Computed properties of CsK3S2 (Fmmm)

CsK3S2 was built from CsRb3S2 (P-4m2) by replacing Rb by K, then rearranging the K and Cs atoms into a pattern of space group Fmm2.

Method
VASP relaxed the cell in HSE06, with PBE PAW potentials (S, K_sv, Cs_sv), a 450 eV cutoff, Gaussian smearing of 0.02 eV, 25% exact exchange screened at 0.2 1/Å, and energies, forces and stresses corrected to twice the k-points along each axis by r2SCAN's change. A copy was also relaxed with r2SCAN (VASP) and the machine-learned potential MACE-MPA-0.

Computing times, on virtual CPUs of a shared Intel Xeon server
Method | k-points | One run
HSE06 (VASP) | 2×2×2 | 8.2 min on 6 CPUs
r2SCAN (VASP) | 4×4×4 | 3.2 min on 4 CPUs
PBE0 (VASP) | 2×2×2 | 2 min on 8 CPUs
MACE-MPA-0 | n/a | under 1 s on 1 CPU
One run is the wall time to compute the 12-atom cell from scratch, at fixed geometry with those k-points, plus any analysis of its bands, orbitals and charges, which differs between methods. Semilocal runs correct the energies, forces and stresses of HSE06 (VASP) for a coarse k-mesh, and a single run's time leaves them out.

The formation energy's elemental references include the S8 molecule. The HSE06 k-mesh is coarse, which can put its gap about 0.05 eV off.

Structure
The crystal is orthorhombic (Fmmm). Its primitive cell in extended XYZ format, in Å:
12
Lattice="-5.3838 5.413 0 -5.3838 -5.413 0 5.3838 0 7.6473" pbc="T T T"
S -5.384 -2.9 1.912
S -5.384 2.9 1.912
S 2.692 0 5.735
S -2.692 0 5.735
K -2.692 -2.707 0
K -2.692 2.707 0
K -2.692 -2.707 3.824
K -2.692 2.707 3.824
K 0 0 3.835
K -5.384 0 7.636
Cs -5.384 0 3.776
Cs -5.384 0 0.048

Properties
Property | HSE06 | r2SCAN | MACE-MPA-0
Band gap (eV) | 2.98 | 2.44 | n/a
Formation energy (eV/atom) | −1.096 | −1.228 | −1.028
Volume per atom (Å³) | 37.14 | 36.96 | 38.05
Bulk modulus (GPa) | n/a | n/a | 16

In HSE06 the gap is direct in this ordered cell; the valence edge is mainly S p; the conduction edge is mainly S s and K s.

Stability
At 0 K, MACE-MPA-0 finds no imaginary vibration in a supercell of 48 atoms. In HSE06 another ordering, of space group Ibam, lies 8 meV/atom lower.